Relaxed structures: Ti2NiAu

Biaxial strain was applied to Ti2NiAu in the (100) plane. Positive strain is tensile. The atoms and the rest of the lattice relaxed, so that the only stress is the imposed one.

Ti2NiAu (P4mm), relaxed in LDA (VASP):
{"group": "P4mm", "cell": {"a": 3.11, "c": 5.92}, "sites": [["Au", "1b", 0.5, 0.5, 0.7407], ["Ni", "1a", 0, 0, 0.4755], ["Ti", "1a", 0, 0, 0.9975], ["Ti", "1b", 0.5, 0.5, 0.28]]}

Ti2NiAu (P4mm), -2.4% biaxial strain in the (100) plane, relaxed in r2SCAN (our DFT code):
{"group": "Pmm2", "cell": {"a": 3.09, "b": 3.266, "c": 5.88}, "sites": [["Au", "1d", 0.5, 0.5, 0.2578], ["Ni", "1a", 0, 0, 0.5229], ["Ti", "1a", 0, 0, 0.0058], ["Ti", "1d", 0.5, 0.5, 0.7197]]}

Ti2NiAu (P4mm), -2.4% biaxial strain in the (100) plane, relaxed in PBEsol (our DFT code):
{"group": "Pmm2", "cell": {"a": 3.07, "b": 3.25, "c": 5.823}, "sites": [["Au", "1d", 0.5, 0.5, 0.2576], ["Ni", "1a", 0, 0, 0.5221], ["Ti", "1a", 0, 0, 0.0055], ["Ti", "1d", 0.5, 0.5, 0.721]]}

Ti2NiAu (P4mm), -2.4% biaxial strain in the (100) plane, relaxed in HSE06 (our DFT code):
{"group": "Pmm2", "cell": {"a": 3.063, "b": 3.233, "c": 5.957}, "sites": [["Au", "1d", 0.5, 0.5, 0.2592], ["Ni", "1a", 0, 0, 0.5239], ["Ti", "1a", 0, 0, 0.004], ["Ti", "1d", 0.5, 0.5, 0.7192]]}

Ti2NiAu (P4mm), -2.4% biaxial strain in the (100) plane, relaxed in HSEsol (our DFT code):
{"group": "Pmm2", "cell": {"a": 3.035, "b": 3.205, "c": 5.894}, "sites": [["Au", "1d", 0.5, 0.5, 0.2596], ["Ni", "1a", 0, 0, 0.5232], ["Ti", "1a", 0, 0, 0.0044], ["Ti", "1d", 0.5, 0.5, 0.7191]]}

Ti2NiAu (P4mm), -2.4% biaxial strain in the (100) plane, relaxed in LDA (SIESTA):
{"group": "Pmm2", "cell": {"a": 3.016, "b": 3.196, "c": 5.819}, "sites": [["Au", "1d", 0.5, 0.5, 0.2591], ["Ni", "1a", 0, 0, 0.5237], ["Ti", "1a", 0, 0, 0.0026], ["Ti", "1d", 0.5, 0.5, 0.7209]]}

Ti2NiAu (P4mm), -1.2% biaxial strain in the (100) plane, relaxed in r2SCAN (our DFT code):
{"group": "Pmm2", "cell": {"a": 3.128, "b": 3.214, "c": 5.953}, "sites": [["Au", "1d", 0.5, 0.5, 0.2585], ["Ni", "1a", 0, 0, 0.5237], ["Ti", "1a", 0, 0, 0.0051], ["Ti", "1d", 0.5, 0.5, 0.719]]}

Ti2NiAu (P4mm), -1.2% biaxial strain in the (100) plane, relaxed in PBEsol (our DFT code):
{"group": "Pmm2", "cell": {"a": 3.107, "b": 3.195, "c": 5.894}, "sites": [["Au", "1d", 0.5, 0.5, 0.2583], ["Ni", "1a", 0, 0, 0.5228], ["Ti", "1a", 0, 0, 0.0048], ["Ti", "1d", 0.5, 0.5, 0.7204]]}

Ti2NiAu (P4mm), -1.2% biaxial strain in the (100) plane, relaxed in HSE06 (our DFT code):
{"group": "Pmm2", "cell": {"a": 3.1, "b": 3.183, "c": 6.03}, "sites": [["Au", "1d", 0.5, 0.5, 0.2596], ["Ni", "1a", 0, 0, 0.5247], ["Ti", "1a", 0, 0, 0.0031], ["Ti", "1d", 0.5, 0.5, 0.7189]]}

Ti2NiAu (P4mm), -1.2% biaxial strain in the (100) plane, relaxed in HSEsol (our DFT code):
{"group": "Pmm2", "cell": {"a": 3.073, "b": 3.156, "c": 5.967}, "sites": [["Au", "1d", 0.5, 0.5, 0.26], ["Ni", "1a", 0, 0, 0.524], ["Ti", "1a", 0, 0, 0.0036], ["Ti", "1d", 0.5, 0.5, 0.7187]]}

Ti2NiAu (P4mm), -1.2% biaxial strain in the (100) plane, relaxed in LDA (SIESTA):
{"group": "Pmm2", "cell": {"a": 3.053, "b": 3.141, "c": 5.89}, "sites": [["Au", "1d", 0.5, 0.5, 0.2599], ["Ni", "1a", 0, 0, 0.5241], ["Ti", "1a", 0, 0, 0.002], ["Ti", "1d", 0.5, 0.5, 0.7203]]}

Ti2NiAu (P4mm), +1.2% biaxial strain in the (100) plane, relaxed in r2SCAN (our DFT code):
{"group": "Pmm2", "cell": {"a": 3.12, "b": 3.204, "c": 6.097}, "sites": [["Au", "1d", 0.5, 0.5, 0.7403], ["Ni", "1a", 0, 0, 0.475], ["Ti", "1a", 0, 0, 0.9965], ["Ti", "1d", 0.5, 0.5, 0.2819]]}

Ti2NiAu (P4mm), +1.2% biaxial strain in the (100) plane, relaxed in PBEsol (our DFT code):
{"group": "Pmm2", "cell": {"a": 3.098, "b": 3.183, "c": 6.038}, "sites": [["Au", "1d", 0.5, 0.5, 0.7403], ["Ni", "1a", 0, 0, 0.4759], ["Ti", "1a", 0, 0, 0.9967], ["Ti", "1d", 0.5, 0.5, 0.2808]]}

Ti2NiAu (P4mm), +1.2% biaxial strain in the (100) plane, relaxed in HSE06 (our DFT code):
{"group": "Pmm2", "cell": {"a": 3.096, "b": 3.176, "c": 6.177}, "sites": [["Au", "1d", 0.5, 0.5, 0.7396], ["Ni", "1a", 0, 0, 0.4739], ["Ti", "1a", 0, 0, 0.9987], ["Ti", "1d", 0.5, 0.5, 0.2815]]}

Ti2NiAu (P4mm), +1.2% biaxial strain in the (100) plane, relaxed in HSEsol (our DFT code):
{"group": "Pmm2", "cell": {"a": 3.067, "b": 3.147, "c": 6.111}, "sites": [["Au", "1d", 0.5, 0.5, 0.739], ["Ni", "1a", 0, 0, 0.4747], ["Ti", "1a", 0, 0, 0.9982], ["Ti", "1d", 0.5, 0.5, 0.2818]]}

Ti2NiAu (P4mm), +1.2% biaxial strain in the (100) plane, relaxed in LDA (SIESTA):
{"group": "Pmm2", "cell": {"a": 3.046, "b": 3.128, "c": 6.034}, "sites": [["Au", "1d", 0.5, 0.5, 0.7386], ["Ni", "1a", 0, 0, 0.475], ["Ti", "1a", 0, 0, 0.9993], ["Ti", "1d", 0.5, 0.5, 0.2808]]}

Ti2NiAu (P4mm), +2.4% biaxial strain in the (100) plane, relaxed in r2SCAN (our DFT code):
{"group": "Pmm2", "cell": {"a": 3.076, "b": 3.242, "c": 6.17}, "sites": [["Au", "1d", 0.5, 0.5, 0.7396], ["Ni", "1a", 0, 0, 0.4744], ["Ti", "1a", 0, 0, 0.9973], ["Ti", "1d", 0.5, 0.5, 0.2824]]}

Ti2NiAu (P4mm), +2.4% biaxial strain in the (100) plane, relaxed in PBEsol (our DFT code):
{"group": "Pmm2", "cell": {"a": 3.052, "b": 3.221, "c": 6.109}, "sites": [["Au", "1d", 0.5, 0.5, 0.7396], ["Ni", "1a", 0, 0, 0.4753], ["Ti", "1a", 0, 0, 0.9975], ["Ti", "1d", 0.5, 0.5, 0.2813]]}

Ti2NiAu (P4mm), +2.4% biaxial strain in the (100) plane, relaxed in LDA (VASP):
{"group": "Pmm2", "cell": {"a": 3.017, "b": 3.185, "c": 6.062}, "sites": [["Au", "1d", 0.5, 0.5, 0.7393], ["Ni", "1a", 0, 0, 0.4743], ["Ti", "1a", 0, 0, 0.999], ["Ti", "1d", 0.5, 0.5, 0.2812]]}

Ti2NiAu (P4mm), +2.4% biaxial strain in the (100) plane, relaxed in HSE06 (our DFT code):
{"group": "Pmm2", "cell": {"a": 3.056, "b": 3.213, "c": 6.25}, "sites": [["Au", "1d", 0.5, 0.5, 0.7391], ["Ni", "1a", 0, 0, 0.4732], ["Ti", "1a", 0, 0, 0.9996], ["Ti", "1d", 0.5, 0.5, 0.2817]]}

Ti2NiAu (P4mm), +2.4% biaxial strain in the (100) plane, relaxed in HSEsol (our DFT code):
{"group": "Pmm2", "cell": {"a": 3.027, "b": 3.185, "c": 6.184}, "sites": [["Au", "1d", 0.5, 0.5, 0.7384], ["Ni", "1a", 0, 0, 0.4741], ["Ti", "1a", 0, 0, 0.9991], ["Ti", "1d", 0.5, 0.5, 0.2821]]}

Ti2NiAu (P4mm), +2.4% biaxial strain in the (100) plane, other dimensions held, relaxed in r2SCAN (our DFT code):
{"group": "Pmm2", "cell": {"a": 3.166, "b": 3.242, "c": 6.17}, "sites": [["Au", "1d", 0.5, 0.5, 0.741], ["Ni", "1a", 0, 0, 0.4737], ["Ti", "1a", 0, 0, 0.9958], ["Ti", "1d", 0.5, 0.5, 0.2832]]}

Ti2NiAu (P4mm), +2.4% biaxial strain in the (100) plane, other dimensions held, relaxed in PBEsol (our DFT code):
{"group": "Pmm2", "cell": {"a": 3.145, "b": 3.221, "c": 6.109}, "sites": [["Au", "1d", 0.5, 0.5, 0.7409], ["Ni", "1a", 0, 0, 0.4749], ["Ti", "1a", 0, 0, 0.9957], ["Ti", "1d", 0.5, 0.5, 0.2821]]}

Ti2NiAu (P4mm), +2.4% biaxial strain in the (100) plane, other dimensions held, relaxed in HSE06 (our DFT code):
{"group": "Pmm2", "cell": {"a": 3.138, "b": 3.213, "c": 6.25}, "sites": [["Au", "1d", 0.5, 0.5, 0.7403], ["Ni", "1a", 0, 0, 0.4726], ["Ti", "1a", 0, 0, 0.9986], ["Ti", "1d", 0.5, 0.5, 0.2822]]}

Ti2NiAu (P4mm), +2.4% biaxial strain in the (100) plane, other dimensions held, relaxed in HSEsol (our DFT code):
{"group": "Pmm2", "cell": {"a": 3.11, "b": 3.185, "c": 6.184}, "sites": [["Au", "1d", 0.5, 0.5, 0.7396], ["Ni", "1a", 0, 0, 0.4736], ["Ti", "1a", 0, 0, 0.9978], ["Ti", "1d", 0.5, 0.5, 0.2827]]}

Ti2NiAu (P4mm), +2.4% biaxial strain in the (100) plane, other dimensions held, relaxed in LDA (SIESTA):
{"group": "Pmm2", "cell": {"a": 3.09, "b": 3.165, "c": 6.105}, "sites": [["Au", "1d", 0.5, 0.5, 0.7388], ["Ni", "1a", 0, 0, 0.4743], ["Ti", "1a", 0, 0, 0.9986], ["Ti", "1d", 0.5, 0.5, 0.282]]}
